Relaxed structures: MgAl2O4

In MgAl2O4, one Mg atom in 8 was replaced by Ti, Zn or Mo. All runs used one cell of 56 atoms, in which the atoms and the lattice relaxed.

Ti substituting for Mg in MgAl2O4 (Fd-3m), 1 in 8, spin-polarized, relaxed in r2SCAN:
{"group": "P-43m", "cell": {"a": 8.109}, "sites": [["Al", "4e", 0.1245, 0.1245, 0.1245], ["Al", "12i", 0.1232, 0.3738, 0.3738], ["Mg", "3d", 0, 0, 0.5], ["Mg", "4e", 0.2494, 0.2494, 0.7506], ["O", "4e", 0.1112, 0.1112, 0.8888], ["O", "4e", 0.3557, 0.3557, 0.3557], ["O", "12i", 0.1119, 0.3888, 0.6112], ["O", "12i", 0.1371, 0.1371, 0.3604], ["Ti", "1b", 0.5, 0.5, 0.5]]}

Ti substituting for Mg in MgAl2O4 (Fd-3m), 1 in 8, spin-polarized, relaxed in PBEsol:
{"group": "P-43m", "cell": {"a": 8.128}, "sites": [["Al", "4e", 0.1246, 0.1246, 0.1246], ["Al", "12i", 0.1234, 0.3741, 0.3741], ["Mg", "3d", 0, 0, 0.5], ["Mg", "4e", 0.2494, 0.2494, 0.7506], ["O", "4e", 0.1112, 0.1112, 0.8888], ["O", "4e", 0.3571, 0.3571, 0.3571], ["O", "12i", 0.1119, 0.3888, 0.6112], ["O", "12i", 0.1376, 0.1376, 0.3607], ["Ti", "1b", 0.5, 0.5, 0.5]]}

Ti substituting for Mg in MgAl2O4 (Fd-3m), 1 in 8, spin-polarized, relaxed in HSE06:
{"group": "P-43m", "cell": {"a": 8.101}, "sites": [["Al", "4e", 0.1245, 0.1245, 0.1245], ["Al", "12i", 0.1232, 0.3738, 0.3738], ["Mg", "3d", 0, 0, 0.5], ["Mg", "4e", 0.2493, 0.2493, 0.7507], ["O", "4e", 0.1111, 0.1111, 0.8889], ["O", "4e", 0.3557, 0.3557, 0.3557], ["O", "12i", 0.1119, 0.3889, 0.6111], ["O", "12i", 0.1371, 0.1371, 0.3604], ["Ti", "1b", 0.5, 0.5, 0.5]]}

Zn substituting for Mg in MgAl2O4 (Fd-3m), 1 in 8, relaxed in r2SCAN:
{"group": "P-43m", "cell": {"a": 8.084}, "sites": [["Al", "4e", 0.125, 0.125, 0.125], ["Al", "12i", 0.1247, 0.3752, 0.3752], ["Mg", "3d", 0, 0, 0.5], ["Mg", "4e", 0.2506, 0.2506, 0.7494], ["O", "4e", 0.1116, 0.1116, 0.8884], ["O", "4e", 0.3611, 0.3611, 0.3611], ["O", "12i", 0.1113, 0.3886, 0.6114], ["O", "12i", 0.1387, 0.1387, 0.3615], ["Zn", "1b", 0.5, 0.5, 0.5]]}

Zn substituting for Mg in MgAl2O4 (Fd-3m), 1 in 8, relaxed in PBEsol:
{"group": "P-43m", "cell": {"a": 8.104}, "sites": [["Al", "4e", 0.125, 0.125, 0.125], ["Al", "12i", 0.1248, 0.3753, 0.3753], ["Mg", "3d", 0, 0, 0.5], ["Mg", "4e", 0.2507, 0.2507, 0.7493], ["O", "4e", 0.1116, 0.1116, 0.8883], ["O", "4e", 0.3615, 0.3615, 0.3615], ["O", "12i", 0.1113, 0.3886, 0.6114], ["O", "12i", 0.1388, 0.1388, 0.3616], ["Zn", "1b", 0.5, 0.5, 0.5]]}

Zn substituting for Mg in MgAl2O4 (Fd-3m), 1 in 8, relaxed in HSE06:
{"group": "P-43m", "cell": {"a": 8.077}, "sites": [["Al", "4e", 0.125, 0.125, 0.125], ["Al", "12i", 0.1247, 0.3751, 0.3751], ["Mg", "3d", 0, 0, 0.5], ["Mg", "4e", 0.2505, 0.2505, 0.7495], ["O", "4e", 0.1115, 0.1115, 0.8885], ["O", "4e", 0.3609, 0.3609, 0.3609], ["O", "12i", 0.1113, 0.3887, 0.6113], ["O", "12i", 0.1387, 0.1387, 0.3614], ["Zn", "1b", 0.5, 0.5, 0.5]]}

Mo substituting for Mg in MgAl2O4 (Fd-3m), 1 in 8, spin-polarized, relaxed in r2SCAN (doubtful):
{"group": "P-43m", "cell": {"a": 8.129}, "sites": [["Al", "4e", 0.1241, 0.1241, 0.1241], ["Al", "12i", 0.1213, 0.373, 0.373], ["Mg", "3d", 0, 0, 0.5], ["Mg", "4e", 0.2506, 0.2506, 0.7494], ["Mo", "1b", 0.5, 0.5, 0.5], ["O", "4e", 0.1114, 0.1114, 0.8886], ["O", "4e", 0.3519, 0.3519, 0.3519], ["O", "12i", 0.1116, 0.3891, 0.6109], ["O", "12i", 0.1364, 0.1364, 0.3599]]}

Mo substituting for Mg in MgAl2O4 (Fd-3m), 1 in 8, spin-polarized, relaxed in PBEsol:
{"group": "P-43m", "cell": {"a": 8.145}, "sites": [["Al", "4e", 0.1243, 0.1243, 0.1243], ["Al", "12i", 0.1216, 0.3734, 0.3734], ["Mg", "3d", 0, 0, 0.5], ["Mg", "4e", 0.251, 0.251, 0.749], ["Mo", "1b", 0.5, 0.5, 0.5], ["O", "4e", 0.1116, 0.1116, 0.8884], ["O", "4e", 0.353, 0.353, 0.353], ["O", "12i", 0.1114, 0.3891, 0.6109], ["O", "12i", 0.1368, 0.1368, 0.3603]]}
